Relaxed structures: WMoO6

Biaxial strain was applied to WMoO6 in the (001) plane. Positive strain is tensile. The atoms and the rest of the lattice relaxed, so that the only stress is the imposed one.

WMoO6 (P4mm), -0.75% biaxial strain in the (001) plane, relaxed in PBE (VASP) (doubtful):
{"group": "P4mm", "cell": {"a": 5.291, "c": 4.11}, "sites": [["Mo", "1a", 0, 0, 0.0832], ["O", "1a", 0, 0, 0.4996], ["O", "1b", 0.5, 0.5, 0.4947], ["O", "4d", 0.2492, 0.2492, 0.0002], ["W", "1b", 0.5, 0.5, 0.9219]]}

WMoO6 (P4mm), +0.75% biaxial strain in the (001) plane, relaxed in PBE (VASP) (doubtful):
{"group": "P4mm", "cell": {"a": 5.371, "c": 4.029}, "sites": [["Mo", "1a", 0, 0, 0.0719], ["O", "1a", 0, 0, 0.4981], ["O", "1b", 0.5, 0.5, 0.4958], ["O", "4d", 0.2493, 0.2493, 0], ["W", "1b", 0.5, 0.5, 0.9343]]}

WMoO6 (P4mm), +1.5% biaxial strain in the (001) plane, relaxed in PBE (VASP) (doubtful):
{"group": "P4mm", "cell": {"a": 5.411, "c": 3.999}, "sites": [["Mo", "1a", 0, 0, 0.0668], ["O", "1a", 0, 0, 0.4968], ["O", "1b", 0.5, 0.5, 0.4968], ["O", "4d", 0.2494, 0.2494, 0.9999], ["W", "1b", 0.5, 0.5, 0.9399]]}

WMoO6 (P4mm), +1.5% biaxial strain in the (001) plane, other dimensions held, relaxed in PBE (VASP) (doubtful):
{"group": "P4mm", "cell": {"a": 5.411, "c": 4.066}, "sites": [["Mo", "1a", 0, 0, 0.0697], ["O", "1a", 0, 0, 0.4917], ["O", "1b", 0.5, 0.5, 0.502], ["O", "4d", 0.2494, 0.2494, 0.0002], ["W", "1b", 0.5, 0.5, 0.936]]}
